Tetragonal BaPtCdGa2 from first principles

This crystal was built from BaPtZnGa2 (I-4m2) by replacing Zn by Cd.

VASP relaxed the cell in r2SCAN, with PBE PAW potentials (Ga_d, Cd, Ba_sv_GW, Pt), a 520 eV cutoff, Gaussian smearing of 0.1 eV. A copy was also relaxed with PBEsol (GPAW), the machine-learned potential PET-OMat-S and vdW-DF2 (VASP).

Computing times, on virtual CPUs of a shared Intel Xeon server
Method | k-points | One run
r2SCAN (VASP) | 9×9×9 | not given
PBEsol (GPAW) | 9×9×9 | 2.3 min on 2 CPUs
vdW-DF2 (VASP) | 9×9×9 | not given
r2SCAN+rVV10 (VASP) | 9×9×9 | not given
PET-OMat-S | n/a | under 1 s on 1 CPU
One run is the wall time to compute the 5-atom cell from scratch, at fixed geometry with those k-points, plus any analysis of its bands, orbitals and charges, which differs between methods.

vdW-DF2 is the second nonlocal van der Waals functional, made for molecules. The density of states is a broadened average over interpolated bands, and can be 20% or more from the value at the Fermi level itself.

The crystal is tetragonal (I-4m2). Its primitive cell in JSON:
{"lattice_angstrom": [[0.0, -4.6021, 0.0], [-4.6021, 0.0, 0.0], [2.3011, -2.3011, -5.4493]], "species": ["Cd", "Ga", "Ga", "Ba", "Pt"], "fractional": [[0.75, 0.75, 0.5], [0.3704, 0.6296, 0.2593], [0.6296, 0.3704, 0.7407], [0.0, 0.0, 0.0], [0.25, 0.25, 0.5]]}

Method | Formation energy (eV/atom) | Volume per atom (Å³) | Bulk modulus (GPa) | Density of states at E_F (states/eV per atom)
r2SCAN | −0.549 | 23.08 | n/a | 0.62
PBEsol | −0.490 | 22.38 | n/a | 0.67
PET-OMat-S | −0.475 | 23.76 | 48 | n/a
vdW-DF2 | −0.543 | 26.63 | n/a | 0.51

It has no band gap in r2SCAN.

At 0 K, PET-OMat-S finds a vibration that is very soft or unstable.